Relaxed structures: MoWO6

One point defect at a time was put into MoWO6: O vacancy (next to 1 W); W-on-Mo antisite. The perfect cell has 32 atoms. Its lattice was held, and the atoms relaxed.

A neutral O vacancy (next to 1 W) in MoWO6 (P4mm), 32-atom cell, spin-polarized, relaxed in PBEsol (VASP):
{"group": "I4mm", "cell": {"a": 10.608, "c": 7.927}, "sites": [["Mo", "8c", 0.2495, 0.2495, 0.9684], ["O", "2a", 0, 0, 0.7496], ["O", "4b", 0, 0.5, 0.2632], ["O", "8c", 0.1219, 0.1219, 0.471], ["O", "8c", 0.1229, 0.1229, 0.0167], ["O", "8c", 0.2383, 0.2383, 0.7508], ["O", "16e", 0.1258, 0.3735, 0.5076], ["W", "2a", 0, 0, 0.5184], ["W", "2a", 0, 0, 0.9812], ["W", "4b", 0, 0.5, 0.0402]]}

A neutral W-on-Mo antisite in MoWO6 (P4mm), 32-atom cell, relaxed in PBEsol (VASP):
{"group": "I4mm", "cell": {"a": 10.608, "c": 7.927}, "sites": [["Mo", "2a", 0, 0, 0.7139], ["Mo", "4b", 0, 0.5, 0.2136], ["O", "2a", 0, 0, 0.4957], ["O", "2a", 0, 0, 0.9944], ["O", "4b", 0, 0.5, 0.4969], ["O", "8c", 0.1245, 0.1245, 0.7484], ["O", "8c", 0.125, 0.125, 0.2515], ["O", "8c", 0.2491, 0.2491, 0.0061], ["O", "16e", 0.1244, 0.3753, 0.7503], ["W", "2a", 0, 0, 0.2154], ["W", "8c", 0.2496, 0.2496, 0.7832]]}
